Relaxed structures: TaWAs4

One point defect at a time was put into TaWAs4: As vacancy (next to 3 As, 2 Ta and 3 W); As-on-W antisite. The perfect cell has 36 atoms. Its lattice was held, and the atoms relaxed.

TaWAs4 (Cm), relaxed in PBE (VASP):
{"group": "Cm", "cell": {"a": 9.315, "b": 3.386, "c": 7.782, "beta": 119.2}, "sites": [["As", "2a", 0.0987, 0.5, 0.896], ["As", "2a", 0.1421, 0, 0.5272], ["As", "2a", 0.3525, 0.5, 0.4645], ["As", "2a", 0.4061, 0, 0.1109], ["Ta", "2a", 0.3458, 0.5, 0.8038], ["W", "2a", 0.1547, 0, 0.1977]]}

A neutral As vacancy (next to 3 As, 2 Ta and 3 W) in TaWAs4 (Cm), 36-atom cell, relaxed in PBE (VASP):
35
Lattice="-0.8325 5.0793 -6.7963 -0.8325 -5.0793 -6.7963 -9.3149 0 -0.0383" pbc="T T T"
W -10.454 0 -12.3
As -9.451 -1.633 -10.511
As -4.825 0 -10.509
As -9.451 1.633 -10.511
As -7.001 -1.683 -10.083
As -7.001 1.683 -10.083
As -2.395 0 -10.002
Ta -6.18 0 -8.161
Ta -6.2 -3.336 -8.143
Ta -1.506 -1.692 -8.133
Ta -1.506 1.692 -8.133
Ta -6.2 3.336 -8.143
As -8.8 -3.441 -7.466
As -4.167 -1.652 -7.531
As -8.829 0 -7.517
As -4.167 1.652 -7.531
As -8.8 3.441 -7.466
As -2.161 -3.386 -6.053
As -6.775 -1.743 -6.073
As -2.12 0 -6.053
As -6.775 1.743 -6.073
As -2.161 3.386 -6.053
W -4.711 -3.285 -5.472
W -9.454 -1.708 -5.496
W -4.81 0 -5.474
W -9.454 1.708 -5.496
W -4.711 3.285 -5.472
As -8.631 0 -3.67
As -3.96 -1.675 -3.637
As -3.96 1.675 -3.637
As -1.516 -1.701 -3.225
As -6.182 0 -3.207
As -1.516 1.701 -3.225
Ta -0.722 0 -1.345
As -3.467 0 -0.606

A neutral As-on-W antisite in TaWAs4 (Cm), 36-atom cell, relaxed in PBE (VASP):
36
Lattice="-0.8325 5.0793 -6.7963 -0.8325 -5.0793 -6.7963 -9.3149 0 -0.0383" pbc="T T T"
As -7.475 0 -12.851
As -9.869 0 -11.953
As -4.86 0 -10.472
As -9.43 -1.865 -10.445
As -9.43 1.865 -10.445
As -7.019 -1.74 -10.045
As -2.477 0 -10.002
As -7.019 1.74 -10.045
Ta -1.556 -1.672 -8.181
Ta -6.239 0 -8.199
Ta -1.556 1.672 -8.181
Ta -6.195 -3.378 -8.137
Ta -6.195 3.378 -8.137
As -8.858 -3.303 -7.591
As -8.866 0 -7.605
As -8.858 3.303 -7.591
As -4.196 -1.688 -7.53
As -4.196 1.688 -7.53
As -2.142 -3.323 -6.077
As -6.817 -1.665 -6.098
As -2.19 0 -6.11
As -6.817 1.665 -6.098
As -2.142 3.323 -6.077
W -4.797 -3.288 -5.49
W -9.485 -1.556 -5.508
W -4.816 0 -5.504
W -9.485 1.556 -5.508
W -4.797 3.288 -5.49
As -3.982 -1.669 -3.647
As -8.617 0 -3.618
As -3.982 1.669 -3.647
As -1.547 -1.626 -3.21
As -6.181 0 -3.237
As -1.547 1.626 -3.21
Ta -0.667 0 -1.228
As -3.336 0 -0.661
